Crystal record: GdC2 (C2/m)

This crystal was derived from YC2 (C2/m) by replacing Y by Gd.

How was it computed?
We optimised the atoms and lattice with plane-wave PBEsol in our DFT code, keeping the symmetry. For comparison we relaxed it with the hybrid HSE06 (our DFT code) and the machine-learned potential PET-OMat-S.

Computing times, on virtual CPUs of a shared AMD EPYC server
Method | k-points | One run
PBEsol (our DFT code) | 11×11×7 | 2 min on 1 CPU
r2SCAN (our DFT code) | 11×11×7 | 1.7 min on 1 CPU
r2SCAN+SOC (VASP) | 11×11×7 | not given
HSE06 (our DFT code) | 9×9×6 | 57 s on 8 CPUs
PET-OMat-S | n/a | under 1 s on 1 CPU
One run is the wall time to compute the 6-atom cell from scratch, at fixed geometry with those k-points, plus any analysis of its bands, orbitals and charges, which differs between methods.

The formation energy's elemental references include diamond-cubic C. PBEsol: Without U the 4f levels lie too near the Fermi level. HSE06: An open 4f shell can settle in one of several states, which need not be the lowest. HSE06 tends to make a metal's bands too wide and its moments too large, so a GGA is often nearer to measurement. Bulk GdC2 was computed with parallel spins. At its relaxed geometry under PBEsol, the lower of two antiparallel starts ends within 15 meV per magnetic atom, so the true order is left open.

What does the calculation predict?
Method | Formation energy (eV/atom) | Spin moment per atom (μB) | Volume per atom (Å³) | Bulk modulus (GPa)
PBEsol | −0.298 | 2.32 | 13.19 | 110
HSE06 | −0.259 | 2.33 | 13.67 | 113
PET-OMat-S | −0.300 | n/a | 13.78 | 79

It has no band gap in PBEsol, and the states at the Fermi level are mainly Gd d and C p. It has none in HSE06 either.

What has been measured?
A sample of this composition has been made, with a cell that fits I4/mmm (quoted by Gebelt, 1964).

What is known of its stability?
At 0 K, PBEsol finds no imaginary vibration at the zone centre.

Where are the atoms?
The crystal is monoclinic (C2/m). Its primitive cell in extended XYZ format, in Å:
6
Lattice="2.5725 -2.5489 -0.0268 2.5725 2.5489 -0.0268 -1.1633 0 6.046" pbc="T T T"
C 0.717 0 4.128
C 3.264 0 1.864
C 1.039 0 5.464
C 2.943 0 0.528
Gd 0.675 0 1.776
Gd 3.307 0 4.216